Relaxed structures: Ba3Pd3Zn3GaSi2

In Ba3Pd3Zn3GaSi2, every Ga atom was replaced by Al or Cd. Each began in the structure of Ba3Pd3Zn3GaSi2, and the atoms and the lattice relaxed within its symmetry.

Ba3Pd3Zn3GaSi2 (Cm), relaxed in PBEsol (our DFT code):
{"group": "Cm", "cell": {"a": 7.513, "b": 13.009, "c": 6.206, "beta": 113.84}, "sites": [["Ba", "2a", 0.1662, 0.5, 0.9984], ["Ba", "4b", 0.1669, 0.1692, 0.0006], ["Ga", "2a", 0.1845, 0, 0.5537], ["Pd", "2a", 0.3437, 0.5, 0.56], ["Pd", "4b", 0.359, 0.1713, 0.5629], ["Si", "4b", 0.189, 0.3334, 0.5667], ["Zn", "2a", 0.4727, 0, 0.4298], ["Zn", "4b", 0.4795, 0.3351, 0.4331]]}

Ba3Pd3Zn3GaSi2 (Cm), relaxed in N12 (VASP):
{"group": "Cm", "cell": {"a": 7.552, "b": 13.08, "c": 6.149, "beta": 114.17}, "sites": [["Ba", "2a", 0.1655, 0.5, 0.9969], ["Ba", "4b", 0.1649, 0.1706, 0.9954], ["Ga", "2a", 0.1512, 0, 0.453], ["Pd", "2a", 0.4847, 0, 0.4276], ["Pd", "4b", 0.4716, 0.3293, 0.4275], ["Si", "4b", 0.152, 0.3335, 0.4562], ["Zn", "2a", 0.3585, 0.5, 0.5685], ["Zn", "4b", 0.3535, 0.1655, 0.5637]]}

Ba3Pd3Zn3GaSi2 (Cm), relaxed in vdW-DF-cx (SIESTA):
{"group": "Cm", "cell": {"a": 7.586, "b": 13.14, "c": 6.182, "beta": 114.12}, "sites": [["Ba", "2a", 0.1668, 0.5, 0.0007], ["Ba", "4b", 0.1664, 0.1695, 0.9989], ["Ga", "2a", 0.1459, 0, 0.4374], ["Pd", "2a", 0.4848, 0, 0.4293], ["Pd", "4b", 0.4719, 0.3293, 0.4282], ["Si", "4b", 0.1451, 0.3335, 0.4354], ["Zn", "2a", 0.3627, 0.5, 0.5827], ["Zn", "4b", 0.3585, 0.1657, 0.5783]]}

Ba3Pd3Zn3AlSi2 (Cm), relaxed in r2SCAN (our DFT code):
{"group": "Cm", "cell": {"a": 7.576, "b": 13.118, "c": 6.294, "beta": 113.61}, "sites": [["Al", "2a", 0.1779, 0, 0.5335], ["Ba", "2a", 0.1694, 0.5, 0.002], ["Ba", "4b", 0.1668, 0.1707, 0.0046], ["Pd", "2a", 0.349, 0.5, 0.5629], ["Pd", "4b", 0.3582, 0.1691, 0.5666], ["Si", "4b", 0.1841, 0.3334, 0.5521], ["Zn", "2a", 0.4788, 0, 0.4383], ["Zn", "4b", 0.4813, 0.3335, 0.4425]]}

Ba3Pd3Zn3AlSi2 (Cm), relaxed in HSE06 (our DFT code):
{"group": "Cm", "cell": {"a": 7.624, "b": 13.215, "c": 6.31, "beta": 113.72}, "sites": [["Al", "2a", 0.1777, 0, 0.532], ["Ba", "2a", 0.1697, 0.5, 0.9971], ["Ba", "4b", 0.1651, 0.17, 0.0015], ["Pd", "2a", 0.3451, 0.5, 0.5523], ["Pd", "4b", 0.3556, 0.1694, 0.5586], ["Si", "4b", 0.19, 0.3334, 0.5699], ["Zn", "2a", 0.4789, 0, 0.4381], ["Zn", "4b", 0.4816, 0.3334, 0.4444]]}

Ba3Pd3Zn3CdSi2 (Cm), relaxed in N12 (VASP):
{"group": "Cm", "cell": {"a": 7.686, "b": 13.318, "c": 6.132, "beta": 114.48}, "sites": [["Ba", "2a", 0.1679, 0.5, 0.0072], ["Ba", "4b", 0.1691, 0.1723, 0.006], ["Cd", "2a", 0.1696, 0, 0.5093], ["Pd", "2a", 0.3414, 0.5, 0.583], ["Pd", "4b", 0.3682, 0.1761, 0.5758], ["Si", "4b", 0.1851, 0.3336, 0.5545], ["Zn", "2a", 0.4801, 0, 0.4303], ["Zn", "4b", 0.4762, 0.3324, 0.4329]]}

Ba3Pd3Zn3CdSi2 (Cm), relaxed in r2SCAN (our DFT code):
{"group": "Cm", "cell": {"a": 7.702, "b": 13.352, "c": 6.283, "beta": 113.99}, "sites": [["Ba", "2a", 0.1674, 0.5, 0.0008], ["Ba", "4b", 0.1686, 0.1704, 0.0049], ["Cd", "2a", 0.1697, 0, 0.5065], ["Pd", "2a", 0.3333, 0.5, 0.5618], ["Pd", "4b", 0.3658, 0.1773, 0.568], ["Si", "4b", 0.1914, 0.3336, 0.5748], ["Zn", "2a", 0.4772, 0, 0.4294], ["Zn", "4b", 0.4786, 0.3334, 0.4372]]}

Ba3Pd3Zn3CdSi2 (Cm), relaxed in HSE06 (our DFT code):
{"group": "Cm", "cell": {"a": 7.762, "b": 13.46, "c": 6.285, "beta": 114.04}, "sites": [["Ba", "2a", 0.1647, 0.5, 0.0017], ["Ba", "4b", 0.1672, 0.1709, 0.9981], ["Cd", "2a", 0.1645, 0, 0.496], ["Pd", "2a", 0.0033, 0.5, 0.4465], ["Pd", "4b", 0.4698, 0.3226, 0.4401], ["Si", "4b", 0.1372, 0.3334, 0.4118], ["Zn", "2a", 0.3553, 0.5, 0.567], ["Zn", "4b", 0.3538, 0.1664, 0.5603]]}

Ba3Pd3Zn3CdSi2 (Cm), relaxed in vdW-DF-cx (SIESTA):
{"group": "Cm", "cell": {"a": 7.709, "b": 13.378, "c": 6.165, "beta": 114.68}, "sites": [["Ba", "2a", 0.168, 0.5, 0.9979], ["Ba", "4b", 0.1638, 0.168, 0.9969], ["Cd", "2a", 0.1612, 0, 0.4862], ["Pd", "2a", 0.494, 0, 0.4244], ["Pd", "4b", 0.466, 0.323, 0.4248], ["Si", "4b", 0.1402, 0.3337, 0.4195], ["Zn", "2a", 0.3583, 0.5, 0.5833], ["Zn", "4b", 0.3611, 0.1675, 0.5788]]}
